Relaxed structures: Li2HCl

Films of Li2HCl with (10-10) faces were cut to different thicknesses. Each has the bulk's composition, and bare surfaces. Indices refer to the conventional cell of the ordered crystal (R-3m). On the cubic axes of the simpler crystal in which H and Cl aren't told apart, (10-10) is of the type {211}. The in-plane lattice was held at the bulk's, and all atoms relaxed.

The (10-10) surface of Li2HCl (R-3m), 3.8 Å film, relaxed in PBEsol:
16
Lattice="3.3279 0 0 0 15.9368 0 0 0 15.8821" pbc="T T F"
Cl 0 13.474 6.173
Li 1.664 14.867 6.833
Cl 1.664 1.486 6.867
H 0 6.699 7.201
Li 1.664 7.723 7.24
H 1.664 9.638 7.379
Li 1.664 11.576 7.385
Li 1.664 3.827 7.48
Li 0 1.485 8.402
Li 0 9.673 8.497
H 0 11.611 8.504
Li 0 13.526 8.642
H 1.664 14.55 8.681
Cl 0 3.826 9.015
Li 0 6.382 9.05
Cl 1.664 7.775 9.709

The (10-10) surface of Li2HCl (R-3m), 4.8 Å film, relaxed in PBEsol:
20
Lattice="3.3279 0 0 0 15.9368 0 0 0 16.8428" pbc="T T F"
Cl 1.664 1.773 6.172
H 1.664 10.34 6.551
Li 1.664 15.483 6.646
Cl 0 13.742 6.715
Li 0 9.639 7.026
Li 1.664 12.053 7.019
Li 0 1.533 7.738
Li 1.664 5.688 7.877
H 0 5.003 8.312
H 1.664 0 8.421
Cl 1.664 7.968 8.421
H 0 10.934 8.531
Li 1.664 10.249 8.966
Li 0 14.404 9.104
Li 1.664 3.884 9.824
Li 0 6.297 9.817
Cl 0 2.195 10.128
Li 1.664 0.454 10.196
H 1.664 5.597 10.292
Cl 1.664 14.164 10.67

The (10-10) surface of Li2HCl (R-3m), 5.8 Å film, relaxed in PBEsol:
24
Lattice="3.3279 0 0 0 15.9368 0 0 0 17.8035" pbc="T T F"
Li 0 10.757 5.888
H 1.664 11.499 5.942
Cl 1.664 8.331 6.019
Li 0 7.228 7.128
Li 1.664 12.402 7.534
Cl 0 14.259 7.563
H 0 5.508 7.839
Li 1.664 9.618 7.899
H 0 10.854 7.889
Li 1.664 15.743 8.044
Li 1.664 4.6 8.078
Cl 1.664 2.243 8.432
Cl 0 8.381 9.371
Li 0 6.025 9.726
Li 0 10.819 9.759
Li 0 1.007 9.905
H 1.664 15.707 9.914
H 1.664 5.116 9.964
Cl 1.664 12.302 10.24
Li 0 14.159 10.27
Li 1.664 3.397 10.675
Cl 0 2.294 11.785
H 0 15.063 11.861
Li 1.664 15.804 11.915

The (10-10) surface of Li2HCl (R-3m), 6.7 Å film, relaxed in PBEsol:
28
Lattice="3.3279 0 0 0 15.9368 0 0 0 18.7641" pbc="T T F"
Cl 1.664 1.152 6.572
Li 1.664 5.713 6.685
H 0 4.75 6.965
H 1.664 10.714 7.163
Li 1.664 14.88 7.344
Li 0 9.98 7.37
Cl 1.664 7.789 7.528
Li 1.664 3.291 7.672
Cl 0 13.446 7.786
Li 0 0.743 8.232
Li 1.664 11.741 8.608
Li 0 6.685 8.855
H 1.664 15.737 9.181
Cl 0 2.656 9.382
H 0 10.625 9.382
H 1.664 5.512 9.583
Li 0 14.564 9.909
Li 1.664 9.508 10.156
Li 0 4.569 10.532
Cl 0 7.803 10.978
Li 1.664 2.021 11.092
Cl 1.664 13.46 11.236
Li 1.664 6.369 11.42
Li 0 11.269 11.394
H 1.664 10.535 11.601
H 0 0.563 11.799
Li 1.664 15.536 12.079
Cl 1.664 4.16 12.193
